Relaxed structures: YNb2B6

The outermost plane of Nb on both faces of a (10-10) film of YNb2B6 was replaced by V, Cr or Ta. The film has 27 atoms in its cell. They relaxed, at the in-plane lattice that an earlier step gave it.

A (10-10) film of YNb2B6, about 14 Å thick ({11-20} on the underlying hexagonal axes), relaxed in PBEsol:
27
Lattice="5.4414 0 0 0 3.442 0 0 0 25.6207" pbc="T T F"
B 1.774 1.721 6.521
B 3.667 1.721 6.521
Nb 0 0 6.59
Y 2.721 0 8.039
B 0.873 1.721 8.083
B 4.568 1.721 8.083
Nb 0 0 9.682
B 1.799 1.721 9.686
B 3.642 1.721 9.686
Nb 2.721 0 11.243
B 0.925 1.721 11.21
B 4.516 1.721 11.21
Y 0 0 12.81
B 1.844 1.721 12.81
B 3.597 1.721 12.81
Nb 2.721 0 14.378
B 0.925 1.721 14.41
B 4.516 1.721 14.41
Nb 0 0 15.939
B 1.799 1.721 15.935
B 3.642 1.721 15.935
B 0.873 1.721 17.538
B 4.568 1.721 17.538
Y 2.721 0 17.582
Nb 0 0 19.031
B 1.774 1.721 19.099
B 3.667 1.721 19.099

A (10-10) film of YNb2B6, about 14 Å thick ({11-20} on the underlying hexagonal axes), relaxed in r2SCAN:
27
Lattice="5.4414 0 0 0 3.442 0 0 0 25.6207" pbc="T T F"
Nb 0 0 6.529
B 1.762 1.721 6.471
B 3.679 1.721 6.471
Y 2.721 0 7.996
B 0.87 1.721 8.051
B 4.572 1.721 8.051
Nb 0 0 9.661
B 1.8 1.721 9.665
B 3.641 1.721 9.665
Nb 2.721 0 11.231
B 0.926 1.721 11.196
B 4.516 1.721 11.196
Y 0 0 12.81
B 1.847 1.721 12.81
B 3.594 1.721 12.81
Nb 2.721 0 14.39
B 0.926 1.721 14.424
B 4.516 1.721 14.424
Nb 0 0 15.96
B 1.8 1.721 15.956
B 3.641 1.721 15.956
Y 2.721 0 17.624
B 0.87 1.721 17.57
B 4.572 1.721 17.57
Nb 0 0 19.092
B 1.762 1.721 19.149
B 3.679 1.721 19.149

A (10-10) film of YNb2B6, about 14 Å thick ({11-20} on the underlying hexagonal axes), with V for the outermost Nb, relaxed in PBEsol:
27
Lattice="5.4414 0 0 0 3.442 0 0 0 25.5776" pbc="T T F"
B 1.731 1.721 6.533
B 3.711 1.721 6.533
V 0 0 6.737
Y 2.721 0 7.995
B 0.866 1.721 8.067
B 4.575 1.721 8.067
Nb 0 0 9.664
B 1.802 1.721 9.666
B 3.639 1.721 9.666
Nb 2.721 0 11.217
B 0.926 1.721 11.191
B 4.516 1.721 11.191
Y 0 0 12.789
B 1.843 1.721 12.789
B 3.598 1.721 12.789
Nb 2.721 0 14.361
B 0.926 1.721 14.387
B 4.516 1.721 14.387
Nb 0 0 15.913
B 1.802 1.721 15.911
B 3.639 1.721 15.911
B 0.866 1.721 17.51
B 4.575 1.721 17.51
Y 2.721 0 17.583
V 0 0 18.841
B 1.731 1.721 19.045
B 3.711 1.721 19.045

A (10-10) film of YNb2B6, about 14 Å thick ({11-20} on the underlying hexagonal axes), with V for the outermost Nb, relaxed in r2SCAN (doubtful: this method may have relaxed the cell to another structure than the given one):
27
Lattice="5.4414 0 0 0 3.442 0 0 0 25.5776" pbc="T T F"
B 1.455 1.721 6.481
B 3.986 1.721 6.481
V 0 0 6.68
Y 2.721 0 7.851
B 0.865 1.721 8.118
B 4.576 1.721 8.118
B 1.817 1.721 9.639
B 3.625 1.721 9.639
Nb 0 0 9.65
Nb 2.721 0 11.193
B 0.932 1.721 11.181
B 4.51 1.721 11.181
Y 0 0 12.789
B 1.849 1.721 12.789
B 3.592 1.721 12.789
Nb 2.721 0 14.385
B 0.932 1.721 14.396
B 4.51 1.721 14.396
Nb 0 0 15.927
B 1.817 1.721 15.939
B 3.625 1.721 15.939
B 0.865 1.721 17.459
B 4.576 1.721 17.459
Y 2.721 0 17.727
V 0 0 18.897
B 1.455 1.721 19.097
B 3.986 1.721 19.097

A (10-10) film of YNb2B6, about 14 Å thick ({11-20} on the underlying hexagonal axes), with Cr for the outermost Nb, spin-polarized, relaxed in PBEsol:
27
Lattice="5.4414 0 0 0 3.442 0 0 0 25.5776" pbc="T T F"
B 1.762 1.721 6.542
B 3.679 1.721 6.542
Cr 0 0 6.839
Y 2.721 0 8.01
B 0.861 1.721 8.043
B 4.58 1.721 8.043
Nb 0 0 9.668
B 1.803 1.721 9.667
B 3.639 1.721 9.667
Nb 2.721 0 11.22
B 0.924 1.721 11.189
B 4.517 1.721 11.189
Y 0 0 12.789
B 1.844 1.721 12.789
B 3.598 1.721 12.789
Nb 2.721 0 14.358
B 0.924 1.721 14.389
B 4.517 1.721 14.389
Nb 0 0 15.91
B 1.803 1.721 15.91
B 3.639 1.721 15.91
B 0.861 1.721 17.535
B 4.58 1.721 17.535
Y 2.721 0 17.567
Cr 0 0 18.739
B 1.762 1.721 19.035
B 3.679 1.721 19.035

A (10-10) film of YNb2B6, about 14 Å thick ({11-20} on the underlying hexagonal axes), with Cr for the outermost Nb, spin-polarized, relaxed in r2SCAN (doubtful):
27
Lattice="5.4414 0 0 0 3.442 0 0 0 25.5776" pbc="T T F"
B 1.842 1.721 6.511
B 3.599 1.721 6.511
Cr 0 0 6.65
Y 2.721 0 8.001
B 0.864 1.721 7.984
B 4.578 1.721 7.984
Nb 0 0 9.643
B 1.8 1.721 9.644
B 3.642 1.721 9.644
Nb 2.721 0 11.216
B 0.922 1.721 11.169
B 4.519 1.721 11.169
Y 0 0 12.789
B 1.849 1.721 12.789
B 3.592 1.721 12.789
Nb 2.721 0 14.361
B 0.922 1.721 14.409
B 4.519 1.721 14.409
Nb 0 0 15.934
B 1.8 1.721 15.934
B 3.642 1.721 15.934
Y 2.721 0 17.576
B 0.864 1.721 17.593
B 4.578 1.721 17.593
Cr 0 0 18.927
B 1.842 1.721 19.067
B 3.599 1.721 19.067

A (10-10) film of YNb2B6, about 14 Å thick ({11-20} on the underlying hexagonal axes), with Ta for the outermost Nb, relaxed in PBEsol:
27
Lattice="5.4414 0 0 0 3.442 0 0 0 25.5776" pbc="T T F"
B 1.738 1.721 6.49
B 3.704 1.721 6.49
Ta 0 0 6.583
Y 2.721 0 8.001
B 0.874 1.721 8.071
B 4.568 1.721 8.071
Nb 0 0 9.662
B 1.801 1.721 9.662
B 3.64 1.721 9.662
Nb 2.721 0 11.217
B 0.927 1.721 11.19
B 4.515 1.721 11.19
Y 0 0 12.789
B 1.844 1.721 12.789
B 3.598 1.721 12.789
Nb 2.721 0 14.361
B 0.927 1.721 14.387
B 4.515 1.721 14.387
Nb 0 0 15.916
B 1.801 1.721 15.915
B 3.64 1.721 15.915
B 0.874 1.721 17.506
B 4.568 1.721 17.506
Y 2.721 0 17.577
Ta 0 0 18.995
B 1.738 1.721 19.088
B 3.704 1.721 19.088

A (10-10) film of YNb2B6, about 14 Å thick ({11-20} on the underlying hexagonal axes), with Ta for the outermost Nb, relaxed in r2SCAN:
27
Lattice="5.4414 0 0 0 3.442 0 0 0 25.5776" pbc="T T F"
B 1.72 1.721 6.441
B 3.722 1.721 6.441
Ta 0 0 6.528
Y 2.721 0 7.955
B 0.87 1.721 8.041
B 4.571 1.721 8.041
Nb 0 0 9.639
B 1.802 1.721 9.642
B 3.639 1.721 9.642
Nb 2.721 0 11.204
B 0.927 1.721 11.176
B 4.514 1.721 11.176
Y 0 0 12.789
B 1.847 1.721 12.789
B 3.594 1.721 12.789
Nb 2.721 0 14.373
B 0.927 1.721 14.401
B 4.514 1.721 14.401
Nb 0 0 15.938
B 1.802 1.721 15.936
B 3.639 1.721 15.936
B 0.87 1.721 17.536
B 4.571 1.721 17.536
Y 2.721 0 17.622
Ta 0 0 19.05
B 1.72 1.721 19.136
B 3.722 1.721 19.136
